Relaxed structures: CuInGe2O6

In CuInGe2O6, every Cu atom was replaced by Li, Ag or Au. Each began in the structure of CuInGe2O6, and the atoms and the lattice relaxed within its symmetry.

CuInGe2O6 (R3), relaxed in r2SCAN:
{"group": "R3", "cell": {"a": 5.149, "c": 13.17}, "sites": [["Cu", "3a", 0, 0, 0.7438], ["Ge", "3a", 0, 0, 0.4974], ["Ge", "3a", 0, 0, 0.9978], ["In", "3a", 0, 0, 0.2211], ["O", "9b", 0.0052, 0.6082, 0.256], ["O", "9b", 0.0113, 0.4008, 0.7582]]}

CuInGe2O6 (R3), relaxed in r2SCAN+rVV10:
{"group": "R3", "cell": {"a": 5.138, "c": 13.1}, "sites": [["Cu", "3a", 0, 0, 0.7442], ["Ge", "3a", 0, 0, 0.4974], ["Ge", "3a", 0, 0, 0.998], ["In", "3a", 0, 0, 0.2222], ["O", "9b", 0.0054, 0.6076, 0.2558], ["O", "9b", 0.0111, 0.4006, 0.7579]]}

LiInGe2O6 (R3), relaxed in PBEsol:
{"group": "R3", "cell": {"a": 5.097, "c": 13.131}, "sites": [["Ge", "3a", 0, 0, 0.5045], ["Ge", "3a", 0, 0, 0.9985], ["In", "3a", 0, 0, 0.7776], ["Li", "3a", 0, 0, 0.2857], ["O", "9b", 0.0589, 0.346, 0.5722], ["O", "9b", 0.0676, 0.7211, 0.0714]]}

LiInGe2O6 (R3), relaxed in r2SCAN+rVV10:
{"group": "R3", "cell": {"a": 5.072, "c": 13.034}, "sites": [["Ge", "3a", 0, 0, 0.5039], ["Ge", "3a", 0, 0, 0.9981], ["In", "3a", 0, 0, 0.7762], ["Li", "3a", 0, 0, 0.2848], ["O", "9b", 0.0603, 0.3449, 0.5727], ["O", "9b", 0.0689, 0.7239, 0.0721]]}

AgInGe2O6 (R3), relaxed in PBEsol:
{"group": "R3", "cell": {"a": 5.257, "c": 13.252}, "sites": [["Ag", "3a", 0, 0, 0.7464], ["Ge", "3a", 0, 0, 0.497], ["Ge", "3a", 0, 0, 0.9968], ["In", "3a", 0, 0, 0.2201], ["O", "9b", 0.0023, 0.6073, 0.2552], ["O", "9b", 0.0127, 0.4296, 0.759]]}

AgInGe2O6 (R3), relaxed in r2SCAN+rVV10:
{"group": "R3", "cell": {"a": 5.232, "c": 13.131}, "sites": [["Ag", "3a", 0, 0, 0.2529], ["Ge", "3a", 0, 0, 0.0022], ["Ge", "3a", 0, 0, 0.5028], ["In", "3a", 0, 0, 0.7778], ["O", "9b", 0.0645, 0.7299, 0.0788], ["O", "9b", 0.1028, 0.3448, 0.575]]}

AuInGe2O6 (R3), relaxed in PBEsol:
{"group": "R3", "cell": {"a": 5.278, "c": 13.423}, "sites": [["Au", "3a", 0, 0, 0.7493], ["Ge", "3a", 0, 0, 0.4982], ["Ge", "3a", 0, 0, 0.9943], ["In", "3a", 0, 0, 0.2176], ["O", "9b", 0.0029, 0.6109, 0.2554], ["O", "9b", 0.0127, 0.427, 0.7591]]}

AuInGe2O6 (R3), relaxed in r2SCAN+rVV10:
{"group": "R3", "cell": {"a": 5.251, "c": 13.298}, "sites": [["Au", "3a", 0, 0, 0.2508], ["Ge", "3a", 0, 0, 0.0042], ["Ge", "3a", 0, 0, 0.5019], ["In", "3a", 0, 0, 0.78], ["O", "9b", 0.0615, 0.7267, 0.0786], ["O", "9b", 0.1011, 0.345, 0.5748]]}
